Relaxed structures: SiSn

The amount of P in SiSn was varied, by putting it in place of one Si atom (next to 4 Sn) in cells of 32 and 8 atoms. In each cell the atoms and the lattice relaxed.

SiSn (P-3m1), relaxed in r2SCAN (VASP):
{"group": "P-3m1", "cell": {"a": 4.244, "c": 13.919}, "sites": [["Si", "2c", 0, 0, 0.084], ["Si", "2d", "1/3", "2/3", 0.3353], ["Sn", "2c", 0, 0, 0.3981], ["Sn", "2d", "1/3", "2/3", 0.1472]]}

SiSn (P-3m1), relaxed in vdW-DF2 (VASP):
{"group": "P-3m1", "cell": {"a": 4.39, "c": 14.415}, "sites": [["Si", "2c", 0, 0, 0.0828], ["Si", "2d", "1/3", "2/3", 0.3344], ["Sn", "2c", 0, 0, 0.3976], ["Sn", "2d", "1/3", "2/3", 0.1463]]}

SiSn (P-3m1), relaxed in rSCAN (GPAW):
{"group": "P-3m1", "cell": {"a": 4.243, "c": 13.915}, "sites": [["Si", "2c", 0, 0, 0.0841], ["Si", "2d", "1/3", "2/3", 0.3354], ["Sn", "2c", 0, 0, 0.3981], ["Sn", "2d", "1/3", "2/3", 0.1472]]}

SiSn (P-3m1), relaxed in PBEsol+D3(BJ) (SIESTA):
{"group": "P-3m1", "cell": {"a": 4.215, "c": 13.817}, "sites": [["Si", "2c", 0, 0, 0.0845], ["Si", "2d", "1/3", "2/3", 0.3356], ["Sn", "2c", 0, 0, 0.3984], ["Sn", "2d", "1/3", "2/3", 0.1475]]}

P substituting for Si (next to 4 Sn) in SiSn (P-3m1), 6.25% P, relaxed in r2SCAN (VASP):
{"group": "P3m1", "cell": {"a": 8.518, "c": 13.863}, "sites": [["P", "1a", 0, 0, 0.3343], ["Si", "1b", "1/3", "2/3", 0.0827], ["Si", "1b", "1/3", "2/3", 0.9145], ["Si", "1c", "2/3", "1/3", 0.6644], ["Si", "3d", 0.0035, 0.5017, 0.3332], ["Si", "3d", 0.1667, 0.3334, 0.6653], ["Si", "3d", 0.3325, 0.1662, 0.9166], ["Si", "3d", 0.3346, 0.1673, 0.0855], ["Sn", "1a", 0, 0, 0.1456], ["Sn", "1b", "1/3", "2/3", 0.3992], ["Sn", "1b", "1/3", "2/3", 0.6036], ["Sn", "1c", "2/3", "1/3", 0.8548], ["Sn", "3d", 0.0016, 0.5008, 0.1453], ["Sn", "3d", 0.1666, 0.3331, 0.8541], ["Sn", "3d", 0.332, 0.166, 0.6029], ["Sn", "3d", 0.3374, 0.1687, 0.3972]]}

P substituting for Si (next to 4 Sn) in SiSn (P-3m1), 6.25% P, relaxed in PBEsol (VASP):
{"group": "P3m1", "cell": {"a": 8.494, "c": 13.799}, "sites": [["P", "1a", 0, 0, 0.335], ["Si", "1b", "1/3", "2/3", 0.0825], ["Si", "1b", "1/3", "2/3", 0.9137], ["Si", "1c", "2/3", "1/3", 0.6641], ["Si", "3d", 0.0039, 0.502, 0.3333], ["Si", "3d", 0.1666, 0.3333, 0.6651], ["Si", "3d", 0.3324, 0.1662, 0.9163], ["Si", "3d", 0.3346, 0.1673, 0.0859], ["Sn", "1a", 0, 0, 0.146], ["Sn", "1b", "1/3", "2/3", 0.3998], ["Sn", "1b", "1/3", "2/3", 0.604], ["Sn", "1c", "2/3", "1/3", 0.8549], ["Sn", "3d", 0.0018, 0.5009, 0.1451], ["Sn", "3d", 0.1665, 0.333, 0.8541], ["Sn", "3d", 0.332, 0.166, 0.6029], ["Sn", "3d", 0.3374, 0.1687, 0.3973]]}

P substituting for Si (next to 4 Sn) in SiSn (P-3m1), 6.25% P, relaxed in vdW-DF2 (VASP):
{"group": "P3m1", "cell": {"a": 8.814, "c": 14.396}, "sites": [["P", "1a", 0, 0, 0.3337], ["Si", "1b", "1/3", "2/3", 0.0811], ["Si", "1b", "1/3", "2/3", 0.9157], ["Si", "1c", "2/3", "1/3", 0.6644], ["Si", "3d", 0.0037, 0.5018, 0.3326], ["Si", "3d", 0.1669, 0.3338, 0.6661], ["Si", "3d", 0.3325, 0.1663, 0.9173], ["Si", "3d", 0.3354, 0.1677, 0.0834], ["Sn", "1a", 0, 0, 0.1432], ["Sn", "1b", "1/3", "2/3", 0.399], ["Sn", "1b", "1/3", "2/3", 0.604], ["Sn", "1c", "2/3", "1/3", 0.8552], ["Sn", "3d", 0.0017, 0.5009, 0.1446], ["Sn", "3d", 0.1666, 0.3332, 0.8549], ["Sn", "3d", 0.3315, 0.1658, 0.6042], ["Sn", "3d", 0.3378, 0.1689, 0.398]]}

P substituting for Si (next to 4 Sn) in SiSn (P-3m1), 6.25% P, relaxed in HSE06 (VASP):
{"group": "P3m1", "cell": {"a": 8.498, "c": 13.848}, "sites": [["P", "1a", 0, 0, 0.3346], ["Si", "1b", "1/3", "2/3", 0.0834], ["Si", "1b", "1/3", "2/3", 0.9147], ["Si", "1c", "2/3", "1/3", 0.6648], ["Si", "3d", 0.0022, 0.5011, 0.3337], ["Si", "3d", 0.1665, 0.3331, 0.6649], ["Si", "3d", 0.3324, 0.1662, 0.9166], ["Si", "3d", 0.334, 0.167, 0.0857], ["Sn", "1a", 0, 0, 0.146], ["Sn", "1b", "1/3", "2/3", 0.3989], ["Sn", "1b", "1/3", "2/3", 0.6031], ["Sn", "1c", "2/3", "1/3", 0.8552], ["Sn", "3d", 0.0008, 0.5004, 0.1459], ["Sn", "3d", 0.1665, 0.3329, 0.8537], ["Sn", "3d", 0.3327, 0.1664, 0.6022], ["Sn", "3d", 0.3376, 0.1688, 0.3971]]}

P substituting for Si (next to 4 Sn) in SiSn (P-3m1), 6.25% P, relaxed in PBEsol+D3(BJ) (SIESTA):
{"group": "P3m1", "cell": {"a": 8.461, "c": 13.748}, "sites": [["P", "1a", 0, 0, 0.3355], ["Si", "1b", "1/3", "2/3", 0.0825], ["Si", "1b", "1/3", "2/3", 0.9134], ["Si", "1c", "2/3", "1/3", 0.6642], ["Si", "3d", 0.004, 0.502, 0.3334], ["Si", "3d", 0.1666, 0.3331, 0.6649], ["Si", "3d", 0.3324, 0.1662, 0.9163], ["Si", "3d", 0.3344, 0.1672, 0.0862], ["Sn", "1a", 0, 0, 0.1462], ["Sn", "1b", "1/3", "2/3", 0.4001], ["Sn", "1b", "1/3", "2/3", 0.6039], ["Sn", "1c", "2/3", "1/3", 0.8548], ["Sn", "3d", 0.0019, 0.5009, 0.1453], ["Sn", "3d", 0.1664, 0.3328, 0.8539], ["Sn", "3d", 0.3322, 0.1661, 0.6025], ["Sn", "3d", 0.3381, 0.1691, 0.3974]]}

P substituting for Si (next to 4 Sn) in SiSn (P-3m1), 25% P, relaxed in r2SCAN (VASP):
8
Lattice="2.1543 0 3.7313 2.1543 0 -3.7313 0 13.6054 0" pbc="T T T"
Sn 2.154 1.97 -1.244
P 2.154 4.531 -1.244
Si 0 1.229 0
Sn 0 5.322 0
Sn 0 8.193 0
Si 0 12.491 0
Si 2.154 9.026 1.244
Sn 2.154 11.659 1.244

P substituting for Si (next to 4 Sn) in SiSn (P-3m1), 25% P, relaxed in PBEsol (VASP):
8
Lattice="2.149 0 3.7222 2.149 0 -3.7222 0 13.5055 0" pbc="T T T"
Sn 2.149 1.951 -1.241
P 2.149 4.504 -1.241
Si 0 1.23 0
Sn 0 5.281 0
Sn 0 8.134 0
Si 0 12.394 0
Si 2.149 8.952 1.241
Sn 2.149 11.576 1.241

P substituting for Si (next to 4 Sn) in SiSn (P-3m1), 25% P, relaxed in LDA (ABINIT):
8
Lattice="2.1308 0 3.6906 2.1308 0 -3.6906 0 13.4015 0" pbc="T T T"
Sn 2.131 1.937 -1.23
P 2.131 4.472 -1.23
Si 0 1.218 0
Sn 0 5.246 0
Sn 0 8.068 0
Si 0 12.297 0
Si 2.131 8.883 1.23
Sn 2.131 11.485 1.23

P substituting for Si (next to 4 Sn) in SiSn (P-3m1), 25% P, relaxed in vdW-DF2 (VASP):
8
Lattice="2.2276 0 3.8584 2.2276 0 -3.8584 0 14.3303 0" pbc="T T T"
Sn 2.228 2.052 -1.286
P 2.228 4.719 -1.286
Si 0 1.234 0
Sn 0 5.636 0
Sn 0 8.673 0
Si 0 13.173 0
Si 2.228 9.547 1.286
Sn 2.228 12.288 1.286

P substituting for Si (next to 4 Sn) in SiSn (P-3m1), 25% P, relaxed in rSCAN (GPAW):
8
Lattice="2.1536 0 3.7301 2.1536 0 -3.7301 0 13.6005 0" pbc="T T T"
Sn 2.154 1.972 -1.243
P 2.154 4.531 -1.243
Si 0 1.23 0
Sn 0 5.319 0
Sn 0 8.188 0
Si 0 12.486 0
Si 2.154 9.022 1.243
Sn 2.154 11.654 1.243

P substituting for Si (next to 4 Sn) in SiSn (P-3m1), 25% P, relaxed in PBEsol+D3(BJ) (SIESTA):
8
Lattice="2.1442 0 3.7138 2.1442 0 -3.7138 0 13.4106 0" pbc="T T T"
Sn 2.144 1.929 -1.238
P 2.144 4.481 -1.238
Si 0 1.227 0
Sn 0 5.248 0
Sn 0 8.078 0
Si 0 12.3 0
Si 2.144 8.883 1.238
Sn 2.144 11.496 1.238
